Trigonal CdSbAs from first principles

This crystal was built from HgSbAs (P3m1) by replacing Hg by Cd.

How was it computed?
Our DFT code relaxed the cell in r2SCAN, with our DFT code's soft PAW datasets, plane waves to 500 eV, Gaussian smearing of 0.1 eV. That geometry also served for RPA@r2SCAN (VASP). A copy was also relaxed with the hybrid HSE06 (our DFT code) and PBEsol (our DFT code).

Computing times, on virtual CPUs of a shared AMD EPYC server
Method | k-points | One run
r2SCAN (our DFT code) | 12×12×7 | 47 s on 1 CPU
r2SCAN (VASP) | 12×12×7 | not given
PBEsol (our DFT code) | 12×12×7 | 29 s on 1 CPU
r2SCAN+D4 (our DFT code) | 12×12×7 | 30 s on 1 CPU
mBEEF (VASP) | 12×12×7 | not given
HSE06 (our DFT code) | 10×10×6 | 62 s on 4 CPUs
RPA@r2SCAN (VASP) | n/a | not given
One run is the wall time to compute the 3-atom cell from scratch, at fixed geometry with those k-points, plus any analysis of its bands, orbitals and charges, which differs between methods. The RPA's time for a cell covers about twenty starts of its program, on the primitive cell and several k-meshes, which count as one run.

The RPA's numerical error is about 5 meV per atom in a crystal with a clear gap and 15 in one without, or at times three times that, so it doesn't resolve smaller differences. The Fermi velocity is from interpolated bands, which at times puts it 10 to 20% too low. HSE06 tends to make a metal's bands too wide and its moments too large, so a GGA is often nearer to measurement. The density of states is a broadened average over interpolated bands, and can be 20% or more from the value at the Fermi level itself.

Where are the atoms?
The crystal is trigonal (P3m1). Its primitive cell in extended XYZ format, in Å:
3
Lattice="3.9875 0 0 -1.9937 3.4533 0 0 0 5.4402" pbc="T T T"
As 1.994 1.151 3.629
Sb 0 2.302 2.032
Cd 0 0 5.398

What does the calculation predict?
Property | r2SCAN | HSE06 | PBEsol | RPA@r2SCAN
Formation energy (eV/atom) | 0.050 | 0.069 | 0.060 | 0.076
Volume per atom (Å³) | 24.97 | 25.07 | 24.04 | n/a
Bulk modulus (GPa) | n/a | 38 | 54 | n/a
Density of states at E_F (states/eV per atom) | 0.37 | 0.32 | 0.37 | n/a
Shear modulus (GPa) | n/a | n/a | 24 | n/a
Debye temperature from elasticity (K) | n/a | n/a | 210 | n/a
Highest phonon at Γ (cm⁻¹) | 166 | n/a | 165 | n/a
Mean Fermi velocity (10⁵ m/s) | 8.2 | 9.1 | 8.6 | n/a

It has no band gap in r2SCAN. It has none in HSE06 either.

What is known of its stability?
At 0 K, r2SCAN finds no imaginary vibration at the zone centre. In r2SCAN it is unstable against its elements.